Relaxed structures: HfTiSi

In HfTiSi, every Ti atom was replaced by Ni or Zr. Each began in the structure of HfTiSi, and the atoms and the lattice relaxed within its symmetry.

HfTiSi (P4/nmm), relaxed in N12 (VASP):
{"group": "P4/nmm", "origin": 2, "cell": {"a": 3.72, "c": 7.213}, "sites": [["Hf", "2c", 0.25, 0.25, 0.6419], ["Si", "2c", 0.25, 0.25, 0.2618], ["Ti", "2a", 0.25, 0.75, 0]]}

HfTiSi (P4/nmm), relaxed in AM05 (VASP):
{"group": "P4/nmm", "origin": 2, "cell": {"a": 3.72, "c": 7.232}, "sites": [["Hf", "2c", 0.25, 0.25, 0.6406], ["Si", "2c", 0.25, 0.25, 0.26], ["Ti", "2a", 0.25, 0.75, 0]]}

HfTiSi (P4/nmm), relaxed in r2SCAN+rVV10 (our DFT code):
{"group": "P4/nmm", "origin": 2, "cell": {"a": 3.749, "c": 7.249}, "sites": [["Hf", "2c", 0.25, 0.25, 0.6415], ["Si", "2c", 0.25, 0.25, 0.26], ["Ti", "2a", 0.25, 0.75, 0]]}

HfTiSi (P4/nmm), relaxed in LDA (SIESTA):
{"group": "P4/nmm", "origin": 2, "cell": {"a": 3.687, "c": 7.186}, "sites": [["Hf", "2c", 0.25, 0.25, 0.6405], ["Si", "2c", 0.25, 0.25, 0.2616], ["Ti", "2a", 0.25, 0.75, 0]]}

HfNiSi (P4/nmm), relaxed in PBEsol (our DFT code):
{"group": "P4/nmm", "origin": 2, "cell": {"a": 3.714, "c": 6.291}, "sites": [["Hf", "2c", 0.25, 0.25, 0.6656], ["Ni", "2a", 0.25, 0.75, 0], ["Si", "2c", 0.25, 0.25, 0.229]]}

HfNiSi (P4/nmm), relaxed in N12 (VASP):
{"group": "P4/nmm", "origin": 2, "cell": {"a": 3.715, "c": 6.3}, "sites": [["Hf", "2c", 0.25, 0.25, 0.6638], ["Ni", "2a", 0.25, 0.75, 0], ["Si", "2c", 0.25, 0.25, 0.2301]]}

HfNiSi (P4/nmm), relaxed in AM05 (VASP):
{"group": "P4/nmm", "origin": 2, "cell": {"a": 3.709, "c": 6.28}, "sites": [["Hf", "2c", 0.25, 0.25, 0.666], ["Ni", "2a", 0.25, 0.75, 0], ["Si", "2c", 0.25, 0.25, 0.2289]]}

HfNiSi (P4/nmm), relaxed in r2SCAN+rVV10 (our DFT code):
{"group": "P4/nmm", "origin": 2, "cell": {"a": 3.719, "c": 6.304}, "sites": [["Hf", "2c", 0.25, 0.25, 0.666], ["Ni", "2a", 0.25, 0.75, 0], ["Si", "2c", 0.25, 0.25, 0.2281]]}

HfNiSi (P4/nmm), relaxed in HSE06 (our DFT code):
{"group": "P4/nmm", "origin": 2, "cell": {"a": 3.745, "c": 6.3}, "sites": [["Hf", "2c", 0.25, 0.25, 0.6692], ["Ni", "2a", 0.25, 0.75, 0], ["Si", "2c", 0.25, 0.25, 0.2287]]}

HfNiSi (P4/nmm), relaxed in HISS (our DFT code):
{"group": "P4/nmm", "origin": 2, "cell": {"a": 3.741, "c": 6.261}, "sites": [["Hf", "2c", 0.25, 0.25, 0.6706], ["Ni", "2a", 0.25, 0.75, 0], ["Si", "2c", 0.25, 0.25, 0.2273]]}

HfNiSi (P4/nmm), relaxed in LDA (SIESTA):
{"group": "P4/nmm", "origin": 2, "cell": {"a": 3.682, "c": 6.211}, "sites": [["Hf", "2c", 0.25, 0.25, 0.667], ["Ni", "2a", 0.25, 0.75, 0], ["Si", "2c", 0.25, 0.25, 0.2302]]}

HfZrSi (P4/nmm), relaxed in PBEsol (our DFT code):
{"group": "P4/nmm", "origin": 2, "cell": {"a": 3.853, "c": 7.535}, "sites": [["Hf", "2c", 0.25, 0.25, 0.6357], ["Si", "2c", 0.25, 0.25, 0.2755], ["Zr", "2a", 0.25, 0.75, 0]]}

HfZrSi (P4/nmm), relaxed in N12 (VASP):
{"group": "P4/nmm", "origin": 2, "cell": {"a": 3.852, "c": 7.515}, "sites": [["Hf", "2c", 0.25, 0.25, 0.6363], ["Si", "2c", 0.25, 0.25, 0.2765], ["Zr", "2a", 0.25, 0.75, 0]]}

HfZrSi (P4/nmm), relaxed in AM05 (VASP):
{"group": "P4/nmm", "origin": 2, "cell": {"a": 3.848, "c": 7.528}, "sites": [["Hf", "2c", 0.25, 0.25, 0.6357], ["Si", "2c", 0.25, 0.25, 0.2753], ["Zr", "2a", 0.25, 0.75, 0]]}

HfZrSi (P4/nmm), relaxed in r2SCAN+rVV10 (our DFT code):
{"group": "P4/nmm", "origin": 2, "cell": {"a": 3.883, "c": 7.561}, "sites": [["Hf", "2c", 0.25, 0.25, 0.6363], ["Si", "2c", 0.25, 0.25, 0.2757], ["Zr", "2a", 0.25, 0.75, 0]]}

HfZrSi (P4/nmm), relaxed in HSE06 (our DFT code):
{"group": "P4/nmm", "origin": 2, "cell": {"a": 3.904, "c": 7.55}, "sites": [["Hf", "2c", 0.25, 0.25, 0.6374], ["Si", "2c", 0.25, 0.25, 0.2738], ["Zr", "2a", 0.25, 0.75, 0]]}

HfZrSi (P4/nmm), relaxed in HISS (our DFT code):
{"group": "P4/nmm", "origin": 2, "cell": {"a": 3.912, "c": 7.514}, "sites": [["Hf", "2c", 0.25, 0.25, 0.6383], ["Si", "2c", 0.25, 0.25, 0.2733], ["Zr", "2a", 0.25, 0.75, 0]]}

HfZrSi (P4/nmm), relaxed in LDA (SIESTA):
{"group": "P4/nmm", "origin": 2, "cell": {"a": 3.817, "c": 7.492}, "sites": [["Hf", "2c", 0.25, 0.25, 0.6356], ["Si", "2c", 0.25, 0.25, 0.2781], ["Zr", "2a", 0.25, 0.75, 0]]}

HfZrSi (P4/nmm), held on the lattice of HfTiSi, relaxed in r2SCAN (our DFT code):
{"group": "P4/nmm", "origin": 2, "cell": {"a": 3.76, "c": 7.261}, "sites": [["Hf", "2c", 0.25, 0.25, 0.6365], ["Si", "2c", 0.25, 0.25, 0.2769], ["Zr", "2a", 0.25, 0.75, 0]]}

HfZrSi (P4/nmm), held on the lattice of HfTiSi, relaxed in PBEsol (our DFT code):
{"group": "P4/nmm", "origin": 2, "cell": {"a": 3.725, "c": 7.237}, "sites": [["Hf", "2c", 0.25, 0.25, 0.636], ["Si", "2c", 0.25, 0.25, 0.2769], ["Zr", "2a", 0.25, 0.75, 0]]}

HfZrSi (P4/nmm), held on the lattice of HfTiSi, relaxed in N12 (VASP):
{"group": "P4/nmm", "origin": 2, "cell": {"a": 3.72, "c": 7.212}, "sites": [["Hf", "2c", 0.25, 0.25, 0.6364], ["Si", "2c", 0.25, 0.25, 0.2779], ["Zr", "2a", 0.25, 0.75, 0]]}

HfZrSi (P4/nmm), held on the lattice of HfTiSi, relaxed in AM05 (VASP):
{"group": "P4/nmm", "origin": 2, "cell": {"a": 3.72, "c": 7.231}, "sites": [["Hf", "2c", 0.25, 0.25, 0.636], ["Si", "2c", 0.25, 0.25, 0.2765], ["Zr", "2a", 0.25, 0.75, 0]]}

HfZrSi (P4/nmm), held on the lattice of HfTiSi, relaxed in r2SCAN+rVV10 (our DFT code):
{"group": "P4/nmm", "origin": 2, "cell": {"a": 3.749, "c": 7.249}, "sites": [["Hf", "2c", 0.25, 0.25, 0.6364], ["Si", "2c", 0.25, 0.25, 0.277], ["Zr", "2a", 0.25, 0.75, 0]]}

HfZrSi (P4/nmm), held on the lattice of HfTiSi, relaxed in HSE06 (our DFT code):
{"group": "P4/nmm", "origin": 2, "cell": {"a": 3.771, "c": 7.232}, "sites": [["Hf", "2c", 0.25, 0.25, 0.637], ["Si", "2c", 0.25, 0.25, 0.2752], ["Zr", "2a", 0.25, 0.75, 0]]}

HfZrSi (P4/nmm), held on the lattice of HfTiSi, relaxed in HISS (our DFT code):
{"group": "P4/nmm", "origin": 2, "cell": {"a": 3.771, "c": 7.193}, "sites": [["Hf", "2c", 0.25, 0.25, 0.6375], ["Si", "2c", 0.25, 0.25, 0.2747], ["Zr", "2a", 0.25, 0.75, 0]]}

HfZrSi (P4/nmm), held on the lattice of HfTiSi, relaxed in LDA (SIESTA):
{"group": "P4/nmm", "origin": 2, "cell": {"a": 3.687, "c": 7.186}, "sites": [["Hf", "2c", 0.25, 0.25, 0.6359], ["Si", "2c", 0.25, 0.25, 0.2786], ["Zr", "2a", 0.25, 0.75, 0]]}
